Relaxed structures: AgCu4Al2

The outermost plane of Ag on both faces of a (100) film of AgCu4Al2 was replaced by Ni, Rh or Ir. The film has 35 atoms in its cell. They relaxed, at the in-plane lattice that an earlier step gave it.

A (100) film of AgCu4Al2, about 8 Å thick (on the ordered crystal's own axes), relaxed in PBEsol:
35
Lattice="19.9338 0 0 0 3.01 0 0 0 19.0252" pbc="T T F"
Al 7.055 1.505 6.544
Ag 9.967 1.505 6.461
Al 12.879 1.505 6.544
Cu 1.703 1.505 6.636
Cu 4.356 1.505 6.58
Cu 15.578 1.505 6.58
Cu 18.231 1.505 6.636
Ag 0 0 7.974
Al 3.009 0 8.014
Cu 5.701 0 7.989
Cu 8.401 0 7.966
Cu 11.533 0 7.966
Cu 14.233 0 7.989
Al 16.925 0 8.014
Cu 1.624 1.505 9.513
Cu 4.386 1.505 9.513
Al 7.082 1.505 9.513
Ag 9.967 1.505 9.513
Al 12.852 1.505 9.513
Cu 15.548 1.505 9.513
Cu 18.31 1.505 9.513
Al 3.009 0 11.011
Cu 5.701 0 11.036
Cu 14.233 0 11.036
Al 16.925 0 11.011
Ag 0 0 11.051
Cu 8.401 0 11.059
Cu 11.533 0 11.059
Cu 1.703 1.505 12.389
Cu 4.356 1.505 12.445
Cu 15.578 1.505 12.445
Cu 18.231 1.505 12.389
Al 7.055 1.505 12.481
Al 12.879 1.505 12.481
Ag 9.967 1.505 12.564

A (100) film of AgCu4Al2, about 8 Å thick (on the ordered crystal's own axes), with Ni for the outermost Ag, relaxed in PBEsol:
35
Lattice="19.9338 0 0 0 3.01 0 0 0 19.1116" pbc="T T F"
Al 7.334 1.505 6.514
Al 12.6 1.505 6.514
Cu 4.502 1.505 6.621
Cu 15.432 1.505 6.621
Ni 9.967 1.505 6.667
Cu 1.763 1.505 6.844
Cu 18.171 1.505 6.844
Cu 5.9 0 7.951
Cu 8.569 0 7.961
Cu 11.365 0 7.961
Cu 14.033 0 7.951
Ag 0 0 8.096
Al 3.203 0 8.078
Al 16.73 0 8.078
Cu 1.754 1.505 9.556
Cu 4.613 1.505 9.556
Al 7.217 1.505 9.556
Ag 9.967 1.505 9.556
Al 12.717 1.505 9.556
Cu 15.321 1.505 9.556
Cu 18.18 1.505 9.556
Ag 0 0 11.015
Al 3.203 0 11.034
Al 16.73 0 11.034
Cu 5.9 0 11.16
Cu 8.569 0 11.15
Cu 11.365 0 11.15
Cu 14.033 0 11.16
Cu 1.763 1.505 12.268
Cu 18.171 1.505 12.268
Ni 9.967 1.505 12.445
Cu 4.502 1.505 12.491
Cu 15.432 1.505 12.491
Al 7.334 1.505 12.597
Al 12.6 1.505 12.597

A (100) film of AgCu4Al2, about 8 Å thick (on the ordered crystal's own axes), with Rh for the outermost Ag, relaxed in PBEsol:
35
Lattice="19.9338 0 0 0 3.01 0 0 0 19.1116" pbc="T T F"
Al 7.387 1.505 6.468
Al 12.547 1.505 6.468
Cu 4.416 1.505 6.581
Cu 15.517 1.505 6.581
Rh 9.967 1.505 6.667
Cu 1.735 1.505 6.811
Cu 18.199 1.505 6.811
Cu 5.845 0 7.868
Cu 14.088 0 7.868
Ag 0 0 8.095
Al 3.165 0 8.067
Cu 8.461 0 8.084
Cu 11.473 0 8.084
Al 16.769 0 8.067
Cu 1.744 1.505 9.556
Cu 4.565 1.505 9.556
Al 7.075 1.505 9.556
Ag 9.967 1.505 9.556
Al 12.859 1.505 9.556
Cu 15.369 1.505 9.556
Cu 18.189 1.505 9.556
Ag 0 0 11.017
Al 3.165 0 11.045
Cu 8.461 0 11.027
Cu 11.473 0 11.027
Al 16.769 0 11.045
Cu 5.845 0 11.244
Cu 14.088 0 11.244
Cu 1.735 1.505 12.301
Cu 18.199 1.505 12.301
Rh 9.967 1.505 12.445
Cu 4.416 1.505 12.53
Cu 15.517 1.505 12.53
Al 7.387 1.505 12.644
Al 12.547 1.505 12.644

A (100) film of AgCu4Al2, about 8 Å thick (on the ordered crystal's own axes), with Ir for the outermost Ag, relaxed in PBEsol:
35
Lattice="19.9338 0 0 0 3.01 0 0 0 19.1116" pbc="T T F"
Al 7.411 1.505 6.439
Al 12.523 1.505 6.439
Cu 4.404 1.505 6.567
Cu 15.53 1.505 6.567
Ir 9.967 1.505 6.71
Cu 1.732 1.505 6.816
Cu 18.202 1.505 6.816
Cu 5.848 0 7.836
Cu 14.085 0 7.836
Ag 0 0 8.101
Al 3.171 0 8.066
Cu 8.433 0 8.103
Cu 11.5 0 8.103
Al 16.763 0 8.066
Cu 1.751 1.505 9.556
Cu 4.566 1.505 9.556
Al 7.044 1.505 9.556
Ag 9.967 1.505 9.556
Al 12.89 1.505 9.556
Cu 15.368 1.505 9.556
Cu 18.182 1.505 9.556
Ag 0 0 11.011
Al 3.171 0 11.045
Cu 8.433 0 11.008
Cu 11.5 0 11.008
Al 16.763 0 11.045
Cu 5.848 0 11.276
Cu 14.085 0 11.276
Cu 1.732 1.505 12.296
Cu 18.202 1.505 12.296
Ir 9.967 1.505 12.401
Cu 4.404 1.505 12.545
Cu 15.53 1.505 12.545
Al 7.411 1.505 12.672
Al 12.523 1.505 12.672
